Relaxed structures: Zn3CdS4

In Zn3CdS4, every Cd atom was replaced by Be or Mg. Each began in the structure of Zn3CdS4, and the atoms and the lattice relaxed within its symmetry.

Zn3CdS4 (P-43m), relaxed in r2SCAN+D3(BJ)-ATM:
{"group": "P-43m", "cell": {"a": 5.491}, "sites": [["Cd", "1a", 0, 0, 0], ["S", "4e", 0.2626, 0.2626, 0.7374], ["Zn", "3c", 0, 0.5, 0.5]]}

BeZn3S4 (P-43m), relaxed in r2SCAN+D3(BJ)-ATM:
{"group": "P-43m", "cell": {"a": 5.241}, "sites": [["Be", "1a", 0, 0, 0], ["S", "4e", 0.2355, 0.2355, 0.7645], ["Zn", "3c", 0, 0.5, 0.5]]}

MgZn3S4 (P-43m), held on the lattice of Zn3CdS4, relaxed in r2SCAN:
{"group": "P-43m", "cell": {"a": 5.511}, "sites": [["Mg", "1a", 0, 0, 0], ["S", "4e", 0.2563, 0.2563, 0.7437], ["Zn", "3c", 0, 0.5, 0.5]]}

MgZn3S4 (P-43m), held on the lattice of Zn3CdS4, relaxed in PBEsol:
{"group": "P-43m", "cell": {"a": 5.473}, "sites": [["Mg", "1a", 0, 0, 0], ["S", "4e", 0.2572, 0.2572, 0.7428], ["Zn", "3c", 0, 0.5, 0.5]]}
